Computed properties of Zr2TiS6 (C2/m)

This crystal was built from Hf2TiS6 (C2/m; itself made from HfS2 by substitution) by replacing Hf by Zr.

How was it computed?
We optimised the atoms and lattice with plane-wave rev-vdW-DF2 in VASP, keeping the symmetry. We then ran the hybrid HSE03 (VASP) on the result.

Computing times, on virtual CPUs of a shared server
Method | k-points | One run
rev-vdW-DF2 (VASP) | 9×9×4 | 3.9 min on 16 CPUs
HSE03 (VASP) | 5×5×2 | 23 min on 16 CPUs
One run is the wall time to compute the 9-atom cell from scratch, at fixed geometry with those k-points, plus any analysis of its bands, orbitals and charges, which differs between methods.

The formation energy's elemental references include the S8 molecule. In rev-vdW-DF2, the valence edge lies off the points of symmetry and was only roughly located, which at times puts the hole mass 10% or more off.

What does the calculation predict?
Method | Band gap (eV) | Formation energy (eV/atom) | Volume per atom (Å³) | Harmonic-mean hole mass (m_e)
rev-vdW-DF2 | 0.35 | −1.614 | 21.24 | 0.63
HSE03 | 0.97 | n/a | n/a | n/a

In rev-vdW-DF2 the gap is indirect; the valence edge is mainly S p; the conduction edge is mainly Ti d and Zr d. Local-orbital LDA in the program SIESTA disagrees on the band gap, giving 0.00 eV.

Where are the atoms?
data_Zr2TiS6
_symmetry_space_group_name_H-M 'C2/m'
_symmetry_Int_Tables_number 12
_cell_length_a 13.09
_cell_length_b 3.573
_cell_length_c 8.452
_cell_angle_alpha 90
_cell_angle_beta 104.8
_cell_angle_gamma 90
loop_
_atom_site_label
_atom_site_fract_x
_atom_site_fract_y
_atom_site_fract_z
S1 0.5232 0 0.2952
S2 0.1319 0 0.0176
S3 0.1909 0 0.6397
Ti1 0 0.5 0
Zr1 0.166 0 0.3267

Zr has 6 S at 2.54 to 2.58 Å; Ti has 6 S at 2.43 to 2.46 Å.